Crystal record: Y4HfAu5 (P4/mmm)

This crystal was built from Y4HfRh5 (P4/mmm) by replacing Rh by Au.

VASP relaxed the cell in r2SCAN, with PBE PAW potentials (Y_sv, Hf_pv, Au), a 450 eV cutoff, Gaussian smearing of 0.1 eV. That geometry also served for the hybrid HSE06 (VASP). A copy was also relaxed with PBEsol (VASP) and the machine-learned potential MACE-MPA-0.

Computing times, on virtual CPUs of a shared Intel Xeon server
Method | k-points | One run
r2SCAN (VASP) | 9×9×2 | not given
r2SCAN (GPAW) | 9×9×2 | 4.1 min on 8 CPUs
PBEsol (VASP) | 9×9×2 | not given
LAK (VASP) | 9×9×2 | not given
TASK (VASP) | 9×9×2 | not given
HSE06 (VASP) | 10×10×2 | not given
MACE-MPA-0 | n/a | under 1 s on 1 CPU
One run is the wall time to compute the 10-atom cell from scratch, at fixed geometry with those k-points, plus any analysis of its bands, orbitals and charges, which differs between methods. HSE06 (VASP) takes its exact exchange from every second k-point along each axis.

HSE06 tends to make a metal's bands too wide and its moments too large, so a GGA is often nearer to measurement. The density of states is a broadened average over interpolated bands, and can be 20% or more from the value at the Fermi level itself.

Tetragonal, P4/mmm (No. 123), with a = 3.541 Å, c = 17.774 Å
Y 2g (0, 0, 0.1958), 2g (0, 0, 0.3985)
Au 1d (1/2, 1/2, 1/2), 2h (1/2, 1/2, 0.0839), 2h (1/2, 1/2, 0.2967)
Hf 1a (0, 0, 0)

Formation energy (eV/atom): r2SCAN gives −0.836, PBEsol gives −0.778, MACE-MPA-0 gives −0.766
Volume per atom (Å³): r2SCAN gives 22.28, PBEsol gives 21.59, MACE-MPA-0 gives 22.77
Bulk modulus (GPa): MACE-MPA-0 gives 89
Density of states at E_F (states/eV per atom): r2SCAN gives 0.73, HSE06 gives 0.50, PBEsol gives 0.80

It has no band gap in r2SCAN. It has none in HSE06 either.

At 0 K, MACE-MPA-0 finds a vibration that is very soft or unstable.